Relaxed structures: AuCu2Sn

In AuCu2Sn, every Cu atom was replaced by Co, Ni or Ag. Each began in the structure of AuCu2Sn, and the atoms and the lattice relaxed within its symmetry.

AuCu2Sn (P-6m2), unstable to distortion according to a learned potential, relaxed in PBEsol (GPAW):
{"group": "P-6m2", "cell": {"a": 4.056, "c": 4.85}, "sites": [["Au", "1b", 0, 0, 0.5], ["Cu", "2h", "1/3", "2/3", 0.2511], ["Sn", "1e", "2/3", "1/3", 0]]}

AuCu2Sn (P-6m2), unstable to distortion according to a learned potential, relaxed in PW91 (SIESTA):
{"group": "P-6m2", "cell": {"a": 4.149, "c": 4.899}, "sites": [["Au", "1b", 0, 0, 0.5], ["Cu", "2h", "1/3", "2/3", 0.2531], ["Sn", "1e", "2/3", "1/3", 0]]}

AuCo2Sn (P-6m2), spin-polarized, relaxed in PW91 (SIESTA):
{"group": "P-6m2", "cell": {"a": 4.08, "c": 4.749}, "sites": [["Au", "1b", 0, 0, 0.5], ["Co", "2h", "1/3", "2/3", 0.2465], ["Sn", "1e", "2/3", "1/3", 0]]}

AuNi2Sn (P-6m2), relaxed in PW91 (SIESTA):
{"group": "P-6m2", "cell": {"a": 3.95, "c": 5.006}, "sites": [["Au", "1b", 0, 0, 0.5], ["Ni", "2h", "1/3", "2/3", 0.2517], ["Sn", "1e", "2/3", "1/3", 0]]}

AuAg2Sn (P-6m2), unstable to distortion according to a learned potential, relaxed in PBEsol (GPAW):
{"group": "P-6m2", "cell": {"a": 4.183, "c": 5.568}, "sites": [["Ag", "2h", "1/3", "2/3", 0.2519], ["Au", "1b", 0, 0, 0.5], ["Sn", "1e", "2/3", "1/3", 0]]}

AuAg2Sn (P-6m2), unstable to distortion according to a learned potential, relaxed in PW91 (SIESTA):
{"group": "P-6m2", "cell": {"a": 4.295, "c": 5.68}, "sites": [["Ag", "2h", "1/3", "2/3", 0.2542], ["Au", "1b", 0, 0, 0.5], ["Sn", "1e", "2/3", "1/3", 0]]}

AuNi2Sn (P-6m2), held on the lattice of AuCu2Sn, relaxed in PBEsol (GPAW):
{"group": "P-6m2", "cell": {"a": 4.056, "c": 4.85}, "sites": [["Au", "1b", 0, 0, 0.5], ["Ni", "2h", "1/3", "2/3", 0.251], ["Sn", "1e", "2/3", "1/3", 0]]}

AuNi2Sn (P-6m2), held on the lattice of AuCu2Sn, relaxed in PW91 (SIESTA):
{"group": "P-6m2", "cell": {"a": 4.149, "c": 4.898}, "sites": [["Au", "1b", 0, 0, 0.5], ["Ni", "2h", "1/3", "2/3", 0.2524], ["Sn", "1e", "2/3", "1/3", 0]]}
